Computed properties of Pb4Cd2Se3Te3 (Cm)

The starting structure is that of PbTe (Fm-3m), with 1/2 of the Te replaced by Se and 1/3 of the Pb replaced by Cd in one ordered arrangement.

VASP relaxed the cell in HSE06, with PBE PAW potentials (Se, Cd, Te_GW, Pb_d), a 450 eV cutoff, Gaussian smearing of 0.02 eV, 25% exact exchange screened at 0.2 1/Å, and energies, forces and stresses corrected to twice the k-points along each axis by r2SCAN's change. That geometry also served for TM (VASP). A copy was also relaxed with r2SCAN (VASP).

Computing times, on virtual CPUs of a shared Intel Xeon server
Method | k-points | One run
HSE06 (VASP) | 3×3×3 | 12 min on 16 CPUs
r2SCAN (VASP) | 6×6×6 | 4 min on 12 CPUs
TM (VASP) | 6×6×6 | 42 min on 6 CPUs
One run is the wall time to compute the 12-atom cell from scratch, at fixed geometry with those k-points, plus any analysis of its bands, orbitals and charges, which differs between methods. Semilocal runs correct the energies, forces and stresses of HSE06 (VASP) for a coarse k-mesh, and a single run's time leaves them out.

Spin-orbit coupling is left out of the properties listed below, though the crystal holds Pb and Te. TM is Tao and Mo's meta-GGA, which comes from an expansion of the density matrix. TM typically makes a semiconductor's gap 1.0 eV too narrow. The HSE06 k-mesh is coarse, which can put its gap about 0.1 eV off.

data_Pb4Cd2Se3Te3
_symmetry_space_group_name_H-M 'Cm'
_symmetry_Int_Tables_number 8
_cell_length_a 14.474
_cell_length_b 4.392
_cell_length_c 12.36
_cell_angle_alpha 90
_cell_angle_beta 115.01
_cell_angle_gamma 90
loop_
_atom_site_label
_atom_site_fract_x
_atom_site_fract_y
_atom_site_fract_z
Se1 0.9764 0 0.486
Se2 0.6744 0 0.33
Se3 0.3293 0 0.1765
Cd1 0.3279 0 0.4051
Cd2 0.6859 0 0.1068
Te1 0.0227 0 0.0105
Te2 0.6705 0 0.8427
Te3 0.3202 0 0.6494
Pb1 0.9964 0 0.7399
Pb2 0.6477 0 0.5695
Pb3 0.005 0 0.2573
Pb4 0.3435 0 0.9264

Property | Method and value
Band gap (eV) | HSE06 gives 0.85, r2SCAN gives 0.64, TM gives 0.54
Formation energy (eV/atom) | HSE06 gives −0.495, r2SCAN gives −0.540
Volume per atom (Å³) | HSE06 gives 29.67, r2SCAN gives 29.84
Harmonic-mean hole mass (m_e) | r2SCAN gives 0.22

In HSE06 the gap is indirect. PBEsol in the program VASP disagrees on the band gap, giving 0.29 eV. The machine-learned potential MACE-MPA-0 has no result, as it relaxes the crystal to another structure.